Relaxed structures: BiSbSTe2

One point defect at a time was put into BiSbSTe2: Sb vacancy (next to 1 S and 5 Te); Te vacancy (site 1 of 4); Bi vacancy (next to 3 S and 3 Te). The perfect cell has 30 atoms. Its lattice was held, and the atoms relaxed.

BiSbSTe2 (P1), relaxed in PBE+D3(BJ) (VASP):
30
Lattice="0.8816 4.188 -7.2063 -9.8976 -2.094 0.1107 -0.8816 8.3759 7.2063" pbc="T T T"
Sb -7.251 4.191 -5.562
Bi -1.108 4.188 -4.867
S -5.981 2.093 -4.39
S -9.35 4.188 -3.512
Te -3.447 4.185 -2.846
Te -3.447 8.373 -2.846
Bi -7.68 2.095 -2.231
Bi -7.68 6.283 -2.231
Sb -1.846 2.093 -1.457
Sb -1.846 6.281 -1.457
Te -6.164 0.003 -0.627
Te -6.164 4.191 -0.627
Te -6.164 8.379 -0.627
Te -9.837 2.092 0.084
Te -9.837 6.28 0.084
Te -3.636 2.093 0.849
Te -3.636 6.281 0.849
Te -3.636 10.468 0.849
Sb -8.133 4.191 1.644
Sb -8.133 8.379 1.644
Bi -1.99 4.188 2.339
Bi -1.99 8.376 2.339
S -6.863 2.093 2.816
S -6.863 6.281 2.816
S -10.232 4.188 3.695
S -10.232 8.376 3.695
Te -4.328 8.373 4.361
Bi -8.562 6.283 4.975
Sb -2.727 6.281 5.75
Te -10.719 6.28 7.291

A neutral Sb vacancy (next to 1 S and 5 Te) in BiSbSTe2 (P1), 30-atom cell, relaxed in PBE+D3(BJ) (VASP):
29
Lattice="0.8816 4.188 -7.2063 -9.8976 -2.094 0.1107 -0.8816 8.3759 7.2063" pbc="T T T"
Sb -7.238 4.215 -5.589
Bi -1.273 4.269 -4.79
S -5.984 2.126 -4.408
S -9.202 4.186 -3.624
Te -3.753 8.303 -2.725
Te -3.276 3.877 -2.471
Bi -7.658 6.265 -2.28
Bi -7.574 2.115 -2.241
Sb -2.032 6.217 -1.423
Te -5.951 8.381 -0.815
Te -6.053 0.026 -0.677
Te -6.08 4.208 -0.67
Te -0.003 4.148 -0.061
Te -0.038 0.02 -0.047
Te -9.836 6.279 0.093
Te -3.699 10.496 0.923
Te -3.665 6.253 0.957
Te -3.767 2.172 1.11
Sb -8.251 8.453 1.549
Sb -8.21 4.217 1.586
Bi -1.913 4.108 2.28
Bi -2.049 8.366 2.388
S -6.878 2.007 2.812
S -6.898 6.261 2.764
S -9.939 8.389 3.441
S -10.088 4.243 3.602
Te -4.262 8.479 4.469
Bi -8.509 6.321 4.896
Sb -2.875 6.367 5.779

A neutral Te vacancy (site 1 of 4) in BiSbSTe2 (P1), 30-atom cell, relaxed in PBE+D3(BJ) (VASP):
29
Lattice="0.8816 4.188 -7.2063 -9.8976 -2.094 0.1107 -0.8816 8.3759 7.2063" pbc="T T T"
Sb -7.244 4.243 -5.55
Bi -1.27 3.824 -5.186
S -5.983 2.129 -4.387
S -9.307 4.233 -3.478
Te -3.427 4.169 -2.939
Te -3.4 8.454 -2.759
Bi -7.709 2.082 -2.245
Bi -7.668 6.229 -2.217
Sb -1.846 2.135 -1.508
Sb -1.838 6.292 -1.511
Sb -1.982 10.586 -1.066
Te -6.143 0.007 -0.609
Te -6.148 4.18 -0.649
Te -6.124 8.433 -0.58
Te -9.846 2.115 0.099
Te -9.837 6.317 0.06
Te -3.624 2.035 0.825
Te -3.609 6.27 0.83
Sb -8.136 4.228 1.606
Sb -8.103 8.425 1.627
Bi -2.01 4.129 2.355
Bi -1.903 8.272 2.386
S -6.866 2.086 2.808
S -6.858 6.288 2.819
S -10.315 4.284 3.651
S -10.259 8.379 3.709
Te -4.265 8.342 4.403
Bi -8.518 6.297 4.982
Te -10.712 6.303 7.278

A neutral Bi vacancy (next to 3 S and 3 Te) in BiSbSTe2 (P1), 30-atom cell, spin-polarized, relaxed in PBE+D3(BJ) (VASP):
29
Lattice="0.8816 4.188 -7.2063 -9.8976 -2.094 0.1107 -0.8816 8.3759 7.2063" pbc="T T T"
Sb -7.124 4.032 -5.459
Bi -1.096 4.186 -4.866
S -5.926 2.047 -4.38
S 0.267 6.367 -3.495
Te -3.392 4.137 -2.891
Bi -7.687 6.31 -2.153
Sb -1.683 6.21 -1.557
Sb -1.804 2.074 -1.448
Te -6.469 0.385 -0.67
Te -6.158 8.453 -0.669
Te -5.943 4.335 -0.414
Te -9.569 2.076 -0.139
Te -9.868 6.265 0.133
Te -9.814 10.47 0.108
Te -3.929 6.036 0.624
Te -3.689 10.515 0.783
Te -3.628 2.021 0.857
Sb -8.122 4.186 1.746
Sb -7.992 8.481 1.665
Bi -1.887 4.122 2.168
Bi -2.111 8.423 2.348
S -6.867 2.116 2.903
S -6.854 6.341 2.89
S -0.649 10.206 3.559
S -10.158 4.174 3.707
Te -4.187 4.151 4.277
Te -4.369 8.372 4.447
Bi -8.592 6.416 4.992
Sb -2.7 6.236 5.746
